Relaxed structures: AlHf2NbO8

In AlHf2NbO8, every Al atom was replaced by V or Ga. Each began in the structure of AlHf2NbO8, and the atoms and the lattice relaxed within its symmetry.

AlHf2NbO8 (I-4), unstable to distortion according to a learned potential, relaxed in r2SCAN:
{"group": "I-4", "cell": {"a": 4.93, "c": 10.389}, "sites": [["Al", "2a", 0, 0, 0], ["Hf", "2b", 0, 0, 0.5], ["Hf", "2d", 0, 0.5, 0.75], ["Nb", "2c", 0, 0.5, 0.25], ["O", "8g", 0.1859, 0.2189, 0.3358], ["O", "8g", 0.1963, 0.7549, 0.9118]]}

AlHf2NbO8 (I-4), unstable to distortion according to a learned potential, relaxed in PBEsol:
{"group": "I-4", "cell": {"a": 4.922, "c": 10.333}, "sites": [["Al", "2a", 0, 0, 0], ["Hf", "2b", 0, 0, 0.5], ["Hf", "2d", 0, 0.5, 0.75], ["Nb", "2c", 0, 0.5, 0.25], ["O", "8g", 0.1876, 0.2199, 0.337], ["O", "8g", 0.1983, 0.7552, 0.9104]]}

VHf2NbO8 (I-4), spin-polarized, unstable to distortion according to a learned potential, relaxed in PBEsol:
{"group": "I-4", "cell": {"a": 4.968, "c": 10.3}, "sites": [["Hf", "2b", 0, 0, 0.5], ["Hf", "2d", 0, 0.5, 0.75], ["Nb", "2c", 0, 0.5, 0.25], ["O", "8g", 0.2017, 0.2367, 0.3418], ["O", "8g", 0.208, 0.7423, 0.9051], ["V", "2a", 0, 0, 0]]}

GaHf2NbO8 (I-4), unstable to distortion according to a learned potential, relaxed in r2SCAN:
{"group": "I-4", "cell": {"a": 4.964, "c": 10.433}, "sites": [["Ga", "2a", 0, 0, 0], ["Hf", "2b", 0, 0, 0.5], ["Hf", "2d", 0, 0.5, 0.75], ["Nb", "2c", 0, 0.5, 0.25], ["O", "8g", 0.1883, 0.2239, 0.3362], ["O", "8g", 0.2001, 0.745, 0.9095]]}

GaHf2NbO8 (I-4), unstable to distortion according to a learned potential, relaxed in PBEsol:
{"group": "I-4", "cell": {"a": 4.953, "c": 10.385}, "sites": [["Ga", "2a", 0, 0, 0], ["Hf", "2b", 0, 0, 0.5], ["Hf", "2d", 0, 0.5, 0.75], ["Nb", "2c", 0, 0.5, 0.25], ["O", "8g", 0.1894, 0.224, 0.3371], ["O", "8g", 0.202, 0.7461, 0.9082]]}

VHf2NbO8 (I-4), held on the lattice of AlHf2NbO8, spin-polarized, relaxed in r2SCAN:
{"group": "I-4", "cell": {"a": 4.93, "c": 10.389}, "sites": [["Hf", "2b", 0, 0, 0.5], ["Hf", "2d", 0, 0.5, 0.75], ["Nb", "2c", 0, 0.5, 0.25], ["O", "8g", 0.2069, 0.244, 0.3424], ["O", "8g", 0.2105, 0.7376, 0.9042], ["V", "2a", 0, 0, 0]]}

VHf2NbO8 (I-4), held on the lattice of AlHf2NbO8, spin-polarized, relaxed in PBEsol:
{"group": "I-4", "cell": {"a": 4.922, "c": 10.332}, "sites": [["Hf", "2b", 0, 0, 0.5], ["Hf", "2d", 0, 0.5, 0.75], ["Nb", "2c", 0, 0.5, 0.25], ["O", "8g", 0.2045, 0.2372, 0.3425], ["O", "8g", 0.2108, 0.7447, 0.9045], ["V", "2a", 0, 0, 0]]}
